Crystal record: Hf4O2AsTe (P-6m2)

Hf4O2AsTe was modelled from Hf4C2AsTe (P-6m2) by replacing C by O.

The geometry is from r2SCAN (500 eV cutoff) under symmetry constraints. Values from PBEsol and the machine-learned potential SevenNet-l3i5 follow a separate relaxation.

Computing times, on virtual CPUs of a shared AMD EPYC server
Method | k-points | One run
r2SCAN | 13×13×3 | 83 s on 1 CPU
PBEsol | 13×13×3 | 51 s on 1 CPU
r2SCAN+D3(BJ) | 13×13×3 | 46 s on 1 CPU
HSE06 | 11×11×3 | 52 s on 8 CPUs
HSEsol | 11×11×3 | 58 s on 8 CPUs
SevenNet-l3i5 | n/a | under 1 s on 1 CPU
One run is the wall time to compute the 8-atom cell from scratch, at fixed geometry with those k-points, plus any analysis of its bands, orbitals and charges, which differs between methods.

The density of states is a broadened average over interpolated bands, and can be 20% or more from the value at the Fermi level itself.

The crystal is hexagonal (P-6m2). Its primitive cell in JSON:
{"lattice_angstrom": [[3.4891, 0.0, 0.0], [-1.7445, 3.0216, 0.0], [0.0, 0.0, 12.5038]], "species": ["O", "O", "As", "Te", "Hf", "Hf", "Hf", "Hf"], "fractional": [[0.6667, 0.3333, 0.2373], [0.6667, 0.3333, 0.7627], [0.0, 0.0, 0.0], [0.3333, 0.6667, 0.5], [0.0, 0.0, 0.3284], [0.0, 0.0, 0.6716], [0.3333, 0.6667, 0.1458], [0.3333, 0.6667, 0.8542]]}

Property | r2SCAN | PBEsol | SevenNet-l3i5
Formation energy (eV/atom) | −1.403 | −1.408 | −1.473
Volume per atom (Å³) | 16.48 | 16.06 | 16.24
Bulk modulus (GPa) | n/a | 148 | 154
Density of states at E_F (states/eV per atom) | 0.56 | 0.54 | n/a
Shear modulus (GPa) | n/a | 44 | 41
Debye temperature from elasticity (K) | n/a | 250 | 243

It has no band gap in r2SCAN, and the states at the Fermi level are mainly Hf d. It has none in HSE06 or HSEsol either.

At 0 K, PBEsol finds an imaginary vibration in a supercell of 256 atoms, which may only come from too few k-points.